Computed properties of CrFePt2P2 (P-62m)

This crystal was modelled from CrFeNi2P2 (P-62m; itself made from MnNiP by substitution) by replacing Ni by Pt.

Method
The geometry is from PBE (Quantum ESPRESSO, 45 Ry cutoff) under symmetry constraints. Values from the machine-learned potential PET-OMat-S follow a separate relaxation.

Computing times, on virtual CPUs of a shared server
Method | k-points | One run
PBE (Quantum ESPRESSO) | 6×6×5 | 5.7 min on 16 CPUs
PET-OMat-S | n/a | 1.2 s on 1 CPU
One run is the wall time to compute the 18-atom cell from scratch, at fixed geometry with those k-points, plus any analysis of its bands, orbitals and charges, which differs between methods.

A machine-learned potential finds that this structure, once disturbed, distorts and gains at least 81 meV per atom. The density of states is a broadened average over interpolated bands, and can be 20% or more from the value at the Fermi level itself. The formation energy's elemental references include orthorhombic P. The spins were started parallel, and another order may lie lower.

Properties
Method | Formation energy (eV/atom) | Spin moment per atom (μB) | Volume per atom (Å³) | Density of states within 0.4 eV of E_F (states/eV per atom)
PBE | −0.277 | 0.79 | 14.03 | 0.61
PET-OMat-S | −0.273 | n/a | 14.12 | n/a

It has no band gap in PBE, and the states at the Fermi level are mainly Fe d and Cr d.

Stability
At 0 K, PET-OMat-S finds it unstable against strain.

Structure
The crystal is hexagonal (P-62m). Its primitive cell in fractional coordinates:
a, b, c = 6.293, 6.293, 7.366 Å; α, β, γ = 90°, 90°, 120°
P 0 0 0
P 0.3333 0.6667 0.2686
P 0.6667 0.3333 0.2686
P 0 0 0.5
P 0.3333 0.6667 0.7314
P 0.6667 0.3333 0.7314
Cr 0.6224 0 0.5
Cr 0 0.6224 0.5
Cr 0.3776 0.3776 0.5
Fe 0.6242 0 0
Fe 0 0.6242 0
Fe 0.3758 0.3758 0
Pt 0.2813 0 0.2399
Pt 0 0.2813 0.2399
Pt 0.7187 0.7187 0.2399
Pt 0.2813 0 0.7601
Pt 0 0.2813 0.7601
Pt 0.7187 0.7187 0.7601